Relaxed structures: V2Ru3Ir3

One point defect at a time was put into V2Ru3Ir3: Ru-on-V antisite (site 1 of 2); Ir vacancy (site 2 of 3). The perfect cell has 32 atoms. Its lattice was held, and the atoms relaxed.

A neutral Ru-on-V antisite (site 1 of 2) in V2Ru3Ir3 (Pm), 32-atom cell, relaxed in r2SCAN:
32
Lattice="2.7059 4.2817 4.695 -2.7059 4.2817 -4.695 -8.1143 0 4.6994" pbc="T T T"
Ir -4.076 4.282 -2.374
Ir -1.357 2.138 -0.783
Ir -4.074 2.153 -0.772
Ir -4.074 6.41 -0.772
Ir -1.357 6.425 -0.783
V -10.807 4.282 0.012
Ru -8.141 4.282 0.01
V -5.404 4.282 0.014
Ru -2.728 4.282 0.013
V -0.003 4.282 -0.003
Ru -5.405 2.149 1.527
V -2.719 2.137 1.536
Ru 0.009 2.142 1.535
Ru -5.405 6.415 1.527
V -2.719 6.427 1.536
Ru 0.009 6.422 1.535
Ru -9.468 4.282 2.305
Ir -6.774 4.282 2.327
Ru -4.065 4.282 2.309
Ir -1.363 4.282 2.327
Ir -6.777 2.142 3.927
Ir -4.053 2.13 3.912
Ir -6.777 6.422 3.927
Ir -4.053 6.434 3.912
Ru -5.437 4.282 4.706
Ru -2.712 4.282 4.695
Ru -0.02 4.282 4.699
V -5.442 2.133 6.241
V -5.442 6.43 6.241
Ru -6.757 4.282 6.995
Ir -4.072 4.282 7.022
Ru -1.362 4.282 7.004

A neutral Ru-on-V antisite (site 1 of 2) in V2Ru3Ir3 (Pm), 32-atom cell, relaxed in PBEsol:
32
Lattice="2.6955 4.266 4.6714 -2.6955 4.266 -4.6714 -8.0769 0 4.6721" pbc="T T T"
Ir -4.058 4.266 -2.364
Ir -4.054 2.145 -0.771
Ir -1.351 2.131 -0.78
Ir -4.054 6.387 -0.771
Ir -1.351 6.401 -0.78
V -10.763 4.266 0.006
Ru -8.105 4.266 0.005
V -5.385 4.266 0.007
Ru -2.714 4.266 0.01
V -0.006 4.266 -0.006
Ru -5.38 2.141 1.522
V -2.706 2.129 1.529
Ru 0.01 2.134 1.53
Ru -5.38 6.391 1.522
V -2.706 6.403 1.529
Ru 0.01 6.398 1.53
Ru -9.428 4.266 2.291
Ir -6.743 4.266 2.313
Ru -4.047 4.266 2.297
Ir -1.357 4.266 2.312
Ir -6.744 2.134 3.905
Ir -4.035 2.122 3.889
Ir -6.744 6.399 3.905
Ir -4.035 6.41 3.889
Ru -5.411 4.266 4.678
Ru -2.7 4.266 4.668
Ru -0.017 4.266 4.673
V -5.413 2.126 6.208
V -5.413 6.406 6.208
Ru -6.727 4.266 6.957
Ir -4.053 4.266 6.984
Ru -1.354 4.266 6.968

A neutral Ir vacancy (site 2 of 3) in V2Ru3Ir3 (Pm), 32-atom cell, relaxed in r2SCAN:
31
Lattice="2.7059 4.2817 4.695 -2.7059 4.2817 -4.695 -8.1143 0 4.6994" pbc="T T T"
Ru -1.359 4.236 -2.359
Ir -4.076 4.295 -2.387
Ir -4.054 2.141 -0.769
Ir -4.049 6.422 -0.75
Ir -1.349 6.422 -0.779
Ru -2.7 4.235 -0.028
Ru -8.136 4.284 0.012
V -5.411 4.294 0.016
Ru -5.396 2.141 1.539
V -2.791 2.141 1.547
Ru -5.4 6.422 1.544
V -2.738 6.422 1.511
Ru 0.051 2.141 1.554
Ru 0.021 6.422 1.552
Ir -6.792 4.278 2.329
Ru -4.055 4.28 2.301
Ir -1.37 4.268 2.308
Ru 1.347 4.327 2.336
Ir -6.814 2.141 3.922
Ir -4.065 2.141 3.916
Ir -6.766 6.422 3.928
Ir -4.042 6.422 3.916
V -8.111 4.294 4.695
Ru -5.43 4.279 4.707
V -2.705 4.269 4.711
Ru 0.006 4.328 4.667
V -8.111 8.551 4.695
V -5.482 2.141 6.243
V -5.434 6.422 6.188
Ir -4.086 4.285 7.024
Ru -1.349 4.283 6.996

A neutral Ir vacancy (site 2 of 3) in V2Ru3Ir3 (Pm), 32-atom cell, relaxed in PBEsol:
31
Lattice="2.6955 4.266 4.6714 -2.6955 4.266 -4.6714 -8.0769 0 4.6721" pbc="T T T"
Ru -1.358 4.23 -2.351
Ir -4.058 4.277 -2.373
Ir -4.034 2.133 -0.766
Ir -1.345 6.399 -0.776
Ir -4.033 6.399 -0.75
Ru -2.689 4.224 -0.029
Ru -8.1 4.268 0.008
V -5.388 4.275 0.008
V -0.011 4.272 -0.012
Ru -5.37 2.133 1.532
V -2.758 2.133 1.532
Ru 0.043 2.133 1.543
Ru -5.375 6.399 1.536
V -2.717 6.399 1.506
Ru 0.024 6.399 1.548
Ir -6.76 4.263 2.316
Ru -4.039 4.266 2.289
Ir -1.363 4.255 2.298
Ru 1.337 4.302 2.321
Ir -6.773 2.133 3.903
Ir -4.044 2.133 3.892
Ir -6.736 6.399 3.908
Ir -4.025 6.399 3.895
Ru 0.007 4.308 4.642
Ru -5.404 4.264 4.679
V -2.693 4.257 4.68
V 2.685 4.26 4.659
V -5.446 2.133 6.211
V -5.407 6.399 6.171
Ir -4.065 4.269 6.987
Ru -1.344 4.266 6.961
